Computed properties of LuAgSb4O12 (P-1)

LuAgSb4O12 was modelled from LuAgV4O12 (P-1; itself made from CaV2O6 by substitution) by replacing V by Sb.

The DFT code relaxed the cell in PBEsol, with the DFT code's soft PAW datasets, plane waves to 420 eV, Gaussian smearing of 0.1 eV. A copy was also relaxed with the machine-learned potential PET-MAD-S 1.6.

Computing times, on virtual CPUs of a shared Intel Xeon (Granite Rapids) server
Method | k-points | One run
PBEsol | 7×5×5 | 3.9 min on 2 CPUs
r2SCAN | 7×5×5 | 3.8 min on 2 CPUs
PET-MAD-S 1.6 | n/a | under 1 s on 1 CPU
One run is the wall time to compute the 18-atom cell from scratch, at fixed geometry with those k-points, plus any analysis of its bands, orbitals and charges, which differs between methods.

An atom moved by 1.0 Å as the cell relaxed, so its bonds may not be those that it was built with. The cell's proportions changed by 46% as it relaxed. The density of states is a broadened average over interpolated bands, and can be 20% or more from the value at the Fermi level itself. The orbitals' densities at the program's own Fermi level add up to more than the PBEsol density of states. Two such values in three are over 10% too low, and some by half.

The crystal is triclinic (P-1). Its primitive cell in fractional coordinates:
a, b, c = 5.403, 7.12, 7.846 Å; α, β, γ = 90.51°, 68.86°, 63.68°
O 0.4165 0.4242 0.6461
O 0.6187 0.5376 0.8461
O 0.6801 0.1085 0.8614
O 0.015 0.3173 0.0003
O 0.3137 0.8791 0.7029
O 0.9796 0.6858 0.5142
O 0.3813 0.4624 0.1539
O 0.5835 0.5758 0.3539
O 0.6863 0.1209 0.2971
O 0.0204 0.3142 0.4858
O 0.3199 0.8915 0.1386
O 0.985 0.6827 0.9997
Sb 0.3566 0.3837 0.9123
Sb 0.6534 0.6085 0.5896
Sb 0.3466 0.3915 0.4104
Sb 0.6434 0.6163 0.0877
Ag 0 0 0.5
Lu 0 0 0

Property | PBEsol | PET-MAD-S 1.6
Formation energy (eV/atom) | −1.518 | n/a
Volume per atom (Å³) | 13.73 | 13.75
Bulk modulus (GPa) | n/a | 101
Density of states within 0.4 eV of E_F (states/eV per atom) | 0.06 | n/a

It has no band gap in PBEsol, and the states at the Fermi level are mainly O p and Ag d.

At 0 K, PET-MAD-S 1.6 finds no imaginary vibration in a supercell of 36 atoms.